Computed properties of CsErS4 (P4/nbm)

This crystal was built from CsErSe4 (P4/nbm; itself made from CsGdTe4 by substitution) by replacing Se by S.

We optimised the atoms and lattice with plane-wave PBEsol, keeping the symmetry. We then ran r2SCAN on the result. For comparison we relaxed it with the machine-learned potential MACE-MPA-0.

Computing times, on virtual CPUs of a shared Intel Xeon (Granite Rapids) server
Method | k-points | One run
PBEsol | 6×6×4 | 66 s on 12 CPUs
r2SCAN | 6×6×4 | 2.4 min on 4 CPUs
HSE06+D3(BJ)-ATM | 3×3×2 | 5.7 min on 2 CPUs
MACE-MPA-0 | n/a | under 1 s on 1 CPU
One run is the wall time to compute the 12-atom cell from scratch, at fixed geometry with those k-points, plus any analysis of its bands, orbitals and charges, which differs between methods.

The formation energy's elemental references include the S8 molecule. PBEsol: Without U the 4f levels lie too near the Fermi level. r2SCAN: Without U the 4f levels lie too near the Fermi level. Bulk CsErS4 was computed with parallel spins. At its relaxed geometry under PBEsol, the lower of two antiparallel starts ends about 30 meV per magnetic atom lower, so the moment, gap and stability given are not the ground state's.

Property | PBEsol | MACE-MPA-0 | r2SCAN
Band gap (eV) | 0.00 | n/a | 0.12
Formation energy (eV/atom) | −1.261 | −1.215 | n/a
Spin moment per atom (μB) | 0.46 | n/a | 0.50
Volume per atom (Å³) | 24.28 | 25.72 | n/a
Bulk modulus (GPa) | n/a | 42 | n/a

It has no band gap in PBEsol, and the states at the Fermi level are mainly Er f and S p.

At 0 K, MACE-MPA-0 finds no imaginary vibration in a supercell of 48 atoms.

The crystal is tetragonal (P4/nbm). Its primitive cell in extended XYZ format, in Å:
12
Lattice="0 5.8342 0 0 0 5.8342 8.5616 0 0" pbc="T T T"
S 2.668 2.176 5.093
S 2.668 5.093 3.658
S 2.668 0.741 2.176
S 2.668 3.658 0.741
S 5.893 0.741 3.658
S 5.893 3.658 5.093
S 5.893 2.176 0.741
S 5.893 5.093 2.176
Cs 0 2.917 2.917
Cs 0 0 0
Er 4.281 2.917 2.917
Er 4.281 0 0